Relaxed structures: Fe3NiN

In Fe3NiN, every N atom was replaced by C, O or P. Each began in the structure of Fe3NiN, and the atoms and the lattice relaxed within its symmetry.

Fe3NiO (Pm-3m), held on the lattice of Fe3NiN, spin-polarized, relaxed in PBEsol (Quantum ESPRESSO):
{"group": "Pm-3m", "cell": {"a": 3.711}, "sites": [["Fe", "3c", 0, 0.5, 0.5], ["Ni", "1a", 0, 0, 0], ["O", "1b", 0.5, 0.5, 0.5]]}
